Crystal record: EuTb2Cr2O7 (C2/m)

The starting structure is that of BaTb2Mn2O7 (C2/m), with Ba replaced by Eu, and Mn replaced by Cr.

Method
VASP relaxed the atoms and the lattice in PBE+U, with PBE PAW potentials (O, Cr_pv, Eu, Tb_3), a 520 eV cutoff, Gaussian smearing of 0.05 eV, U = 3.7 eV on Cr d, U = 6 eV on Eu f and 4×4×4 k-points along the computed cell's own vectors. The spins are collinear and spin–orbit coupling is left out, so no moment has an orbital part. An atom's moment is the part within a sphere round it, so the atoms' moments needn't add up to the cell's. In a test, such moments on V to Ni lay typically 0.2 to 0.4 μB from measured ordered moments. In a test, a search of spin orders like the one below ended with antiparallel spins for three in four known antiferromagnets, and with parallel ones for seven in eight ferromagnets.

Computing times, on virtual CPUs of a shared server
Method | k-points | Work | Runs | Total CPU time
PBE+U (VASP) | 4×4×4 | 1 cell of 24 atoms, relaxed | 7 | 35 h
A total includes any relaxation, mostly from another method's geometry, and further runs for band edges, spin states, other properties or references, whose cells and meshes can differ.

The 4f electrons of Tb are frozen in the core, as in Tb³⁺, so no computed moment includes theirs. By Hund's rules the free ion has 9 μB, from spin and orbit together, and a crystal's field can lower that. The PBE+U formation energy is against the pure elements, each relaxed by the same method but with no U on Cr. It includes the fitted corrections of Wang et al. (2021) that the Materials Project uses: −0.687 eV for each O and −1.999 eV for each Cr. In a test on known compounds, such values lay typically 0.05 eV per atom from measured enthalpies, and over 0.18 in one case of ten. It doesn't show whether the crystal is stable against other compounds.

Structure
The crystal is monoclinic (C2/m). Its 24-atom cell in fractional coordinates:
a, b, c = 10.084, 10.084, 5.511 Å; α, β, γ = 90.07°, 90.07°, 147.72°
O 0.8819 0.1181 0.5
O 0.5927 0.4073 0.5
O 0.4701 0.8855 0.7214
O 0.5299 0.1145 0.2786
O 0.8708 0.1292 0
O 0.1292 0.8708 0
O 0.4073 0.5927 0.5
O 0.1145 0.5299 0.2786
O 0.811 0.811 0.7736
O 0.8855 0.4701 0.7214
O 0.6018 0.3982 0
O 0.3982 0.6018 0
O 0.189 0.189 0.2264
O 0.1181 0.8819 0.5
Cr 0.8575 0.6538 0.7543
Cr 0.3462 0.1425 0.2457
Cr 0.1425 0.3462 0.2457
Cr 0.6538 0.8575 0.7543
Eu 0.2599 0.2599 0.7494
Eu 0.7401 0.7401 0.2506
Tb 0.093 0.4569 0.7316
Tb 0.907 0.5431 0.2684
Tb 0.5431 0.907 0.2684
Tb 0.4569 0.093 0.7316

Spin moments in μB, without the 4f electrons of Tb, in the same order of atoms:
PBE+U: 0.00 0.00 0.02 0.02 0.00 0.00 0.00 −0.02 0.00 −0.02 0.00 0.00 0.00 0.00 2.86 −2.86 2.86 −2.86 6.73 −6.73 0.00 −0.01 0.00 0.01

Results
Net spin moment of the 24-atom cell, without the 4f electrons of Tb: PBE+U gives 0.00 μB
Formation energy: PBE+U gives −3.182 eV/atom
Volume: PBE+U gives 12.47 Å³ per atom

In PBE+U the state given has antiparallel spins that cancel, and a gap at the computed k-points. Its spins started with sizes of 4 μB on Cr and 7 μB on Eu. The crystal was first relaxed from a start with parallel spins, and two other patterns of signs were then tried at that geometry. The lower lay 36 meV per atom of Cr or Eu below the first state, so it was relaxed in its turn and is the one given. The first had parallel spins, with a net moment of 26.00 μB for this cell. An order that wasn't tried may lie lower. The relaxation kept the symmetry of the atoms and their starting spins. Any distortions of under 0.02 Å were then averaged out.